Relaxed structures: SnAs

Hydrostatic pressure was applied to SnAs. The atoms and the lattice relaxed at each pressure.

SnAs (Fm-3m), at 1 GPa, relaxed in LDA (ABINIT):
{"group": "Fm-3m", "cell": {"a": 5.646}, "sites": [["As", "4a", 0, 0, 0], ["Sn", "4b", 0, 0, 0.5]]}

SnAs (Fm-3m), at 2 GPa, relaxed in LDA (ABINIT):
{"group": "Fm-3m", "cell": {"a": 5.624}, "sites": [["As", "4a", 0, 0, 0], ["Sn", "4b", 0, 0, 0.5]]}

SnAs (Fm-3m), at 3 GPa, relaxed in LDA (ABINIT):
{"group": "Fm-3m", "cell": {"a": 5.603}, "sites": [["As", "4a", 0, 0, 0], ["Sn", "4b", 0, 0, 0.5]]}

SnAs (Fm-3m), at 4 GPa, relaxed in LDA (ABINIT):
{"group": "Fm-3m", "cell": {"a": 5.583}, "sites": [["As", "4a", 0, 0, 0], ["Sn", "4b", 0, 0, 0.5]]}
